Relaxed structures: PtCu2

Films of PtCu2 with (010) faces were cut to different thicknesses. Each has the bulk's composition, and bare surfaces. Indices refer to the conventional cell of the ordered crystal (P21/m). On the cubic axes of the simpler crystal in which Cu and Pt aren't told apart, (010) is of the type {110}. The in-plane lattice was held at the bulk's, and all atoms relaxed.

The (010) surface of PtCu2 (P21/m), 4.1 Å film, relaxed in r2SCAN (VASP):
9
Lattice="6.4255 0.0262 0 -0.0744 4.4773 0 0 0 15.7017" pbc="T T F"
Pt 2.024 4.069 6.541
Cu 0.012 1.135 6.617
Cu 4.253 2.665 6.604
Pt 4.33 0.451 7.851
Cu 2.101 1.844 7.851
Cu 6.344 3.352 7.851
Cu 0.012 1.135 9.085
Cu 4.253 2.665 9.097
Pt 2.024 4.069 9.16

The (010) surface of PtCu2 (P21/m), 4.1 Å film, relaxed in PBEsol (VASP):
9
Lattice="6.3883 0.015 0 -0.0816 4.4587 0 0 0 15.7017" pbc="T T F"
Pt 2.009 4.051 6.548
Cu 0.014 1.136 6.621
Cu 4.219 2.636 6.608
Pt 4.301 0.433 7.851
Cu 2.088 1.836 7.851
Cu 6.299 3.336 7.851
Cu 0.014 1.136 9.081
Cu 4.219 2.636 9.094
Pt 2.009 4.051 9.154

The (010) surface of PtCu2 (P21/m), 6.8 Å film, relaxed in r2SCAN (VASP):
15
Lattice="6.4255 0.0262 0 -0.0744 4.4773 0 0 0 18.4035" pbc="T T F"
Cu 0.023 1.148 6.65
Cu 4.238 2.665 6.627
Pt 2.01 4.067 6.587
Pt 4.343 0.45 7.787
Cu 2.096 1.842 7.839
Cu 6.334 3.342 7.844
Cu -0.007 1.142 9.202
Cu 4.294 2.659 9.202
Pt 2.032 4.063 9.202
Pt 4.343 0.45 10.617
Cu 2.096 1.842 10.565
Cu 6.334 3.342 10.559
Cu 0.023 1.148 11.754
Cu 4.238 2.665 11.776
Pt 2.01 4.067 11.816

The (010) surface of PtCu2 (P21/m), 6.8 Å film, relaxed in PBEsol (VASP):
15
Lattice="6.3883 0.015 0 -0.0816 4.4587 0 0 0 18.4035" pbc="T T F"
Cu 4.209 2.638 6.638
Pt 1.994 4.049 6.597
Cu 0.024 1.146 6.662
Pt 4.312 0.432 7.799
Cu 2.083 1.836 7.849
Cu 6.29 3.326 7.858
Cu -0.007 1.139 9.202
Cu 4.254 2.63 9.202
Pt 2.018 4.049 9.202
Cu 6.29 3.326 10.546
Pt 4.312 0.432 10.605
Cu 2.083 1.836 10.554
Cu 0.024 1.146 11.741
Cu 4.209 2.638 11.766
Pt 1.994 4.049 11.806
